Relaxed structures: MnCoZn2

In MnCoZn2, every Zn atom was replaced by Li, Al or Cd. Each began in the structure of MnCoZn2, and the atoms and the lattice relaxed within its symmetry.

MnCoZn2 (P4/mmm), spin-polarized, relaxed in rVV10 (our DFT code):
{"group": "P4/mmm", "cell": {"a": 3.682, "c": 3.839}, "sites": [["Co", "1c", 0.5, 0.5, 0], ["Mn", "1a", 0, 0, 0], ["Zn", "2e", 0, 0.5, 0.5]]}

MnCoZn2 (P4/mmm), spin-polarized, relaxed in rMS-RPBEl (VASP):
{"group": "P4/mmm", "cell": {"a": 3.647, "c": 3.863}, "sites": [["Co", "1c", 0.5, 0.5, 0], ["Mn", "1a", 0, 0, 0], ["Zn", "2e", 0, 0.5, 0.5]]}

MnCoZn2 (P4/mmm), spin-polarized, relaxed in HSE06 (our DFT code) (doubtful):
{"group": "P4/mmm", "cell": {"a": 3.732, "c": 3.985}, "sites": [["Co", "1c", 0.5, 0.5, 0], ["Mn", "1a", 0, 0, 0], ["Zn", "2e", 0, 0.5, 0.5]]}

MnCoLi2 (P4/mmm), spin-polarized, unstable to distortion according to a learned potential, relaxed in rVV10 (our DFT code):
{"group": "P4/mmm", "cell": {"a": 3.442, "c": 4.299}, "sites": [["Co", "1c", 0.5, 0.5, 0], ["Li", "2e", 0, 0.5, 0.5], ["Mn", "1a", 0, 0, 0]]}

MnCoLi2 (P4/mmm), spin-polarized, unstable to distortion according to a learned potential, relaxed in r2SCAN (our DFT code) (doubtful):
{"group": "P4/mmm", "cell": {"a": 3.52, "c": 4.497}, "sites": [["Co", "1c", 0.5, 0.5, 0], ["Li", "2e", 0, 0.5, 0.5], ["Mn", "1a", 0, 0, 0]]}

MnCoLi2 (P4/mmm), spin-polarized, unstable to distortion according to a learned potential, relaxed in HSE06 (our DFT code) (doubtful):
{"group": "P4/mmm", "cell": {"a": 3.625, "c": 4.61}, "sites": [["Co", "1c", 0.5, 0.5, 0], ["Li", "2e", 0, 0.5, 0.5], ["Mn", "1a", 0, 0, 0]]}

MnCoAl2 (P4/mmm), spin-polarized, relaxed in rVV10 (our DFT code):
{"group": "P4/mmm", "cell": {"a": 4.117, "c": 2.879}, "sites": [["Al", "2e", 0, 0.5, 0.5], ["Co", "1c", 0.5, 0.5, 0], ["Mn", "1a", 0, 0, 0]]}

MnCoAl2 (P4/mmm), spin-polarized, relaxed in r2SCAN (our DFT code) (doubtful):
{"group": "P4/mmm", "cell": {"a": 4.086, "c": 3.007}, "sites": [["Al", "2e", 0, 0.5, 0.5], ["Co", "1c", 0.5, 0.5, 0], ["Mn", "1a", 0, 0, 0]]}

MnCoAl2 (P4/mmm), spin-polarized, relaxed in HSE06 (our DFT code) (doubtful):
{"group": "P4/mmm", "cell": {"a": 4.17, "c": 3.112}, "sites": [["Al", "2e", 0, 0.5, 0.5], ["Co", "1c", 0.5, 0.5, 0], ["Mn", "1a", 0, 0, 0]]}

MnCoCd2 (P4/mmm), spin-polarized, unstable to distortion according to a learned potential, relaxed in rVV10 (our DFT code):
{"group": "P4/mmm", "cell": {"a": 4.004, "c": 4.132}, "sites": [["Cd", "2e", 0, 0.5, 0.5], ["Co", "1c", 0.5, 0.5, 0], ["Mn", "1a", 0, 0, 0]]}

MnCoCd2 (P4/mmm), spin-polarized, unstable to distortion according to a learned potential, relaxed in rMS-RPBEl (VASP):
{"group": "P4/mmm", "cell": {"a": 4.009, "c": 4.137}, "sites": [["Cd", "2e", 0, 0.5, 0.5], ["Co", "1c", 0.5, 0.5, 0], ["Mn", "1a", 0, 0, 0]]}

MnCoCd2 (P4/mmm), spin-polarized, unstable to distortion according to a learned potential, relaxed in r2SCAN (our DFT code):
{"group": "P4/mmm", "cell": {"a": 3.971, "c": 4.184}, "sites": [["Cd", "2e", 0, 0.5, 0.5], ["Co", "1c", 0.5, 0.5, 0], ["Mn", "1a", 0, 0, 0]]}

MnCoCd2 (P4/mmm), spin-polarized, unstable to distortion according to a learned potential, relaxed in HSE06 (our DFT code) (doubtful):
{"group": "P4/mmm", "cell": {"a": 4.047, "c": 4.257}, "sites": [["Cd", "2e", 0, 0.5, 0.5], ["Co", "1c", 0.5, 0.5, 0], ["Mn", "1a", 0, 0, 0]]}

MnCoAl2 (P4/mmm), held on the lattice of MnCoZn2, spin-polarized, relaxed in PBEsol (VASP):
{"group": "P4/mmm", "cell": {"a": 3.616, "c": 3.74}, "sites": [["Al", "2e", 0, 0.5, 0.5], ["Co", "1c", 0.5, 0.5, 0], ["Mn", "1a", 0, 0, 0]]}

MnCoAl2 (P4/mmm), held on the lattice of MnCoZn2, spin-polarized, relaxed in rVV10 (our DFT code):
{"group": "P4/mmm", "cell": {"a": 3.682, "c": 3.839}, "sites": [["Al", "2e", 0, 0.5, 0.5], ["Co", "1c", 0.5, 0.5, 0], ["Mn", "1a", 0, 0, 0]]}

MnCoAl2 (P4/mmm), held on the lattice of MnCoZn2, spin-polarized, relaxed in r2SCAN (our DFT code) (doubtful):
{"group": "P4/mmm", "cell": {"a": 3.635, "c": 3.882}, "sites": [["Al", "2e", 0, 0.5, 0.5], ["Co", "1c", 0.5, 0.5, 0], ["Mn", "1a", 0, 0, 0]]}

MnCoAl2 (P4/mmm), held on the lattice of MnCoZn2, spin-polarized, relaxed in HSE06 (our DFT code) (doubtful):
{"group": "P4/mmm", "cell": {"a": 3.732, "c": 3.985}, "sites": [["Al", "2e", 0, 0.5, 0.5], ["Co", "1c", 0.5, 0.5, 0], ["Mn", "1a", 0, 0, 0]]}
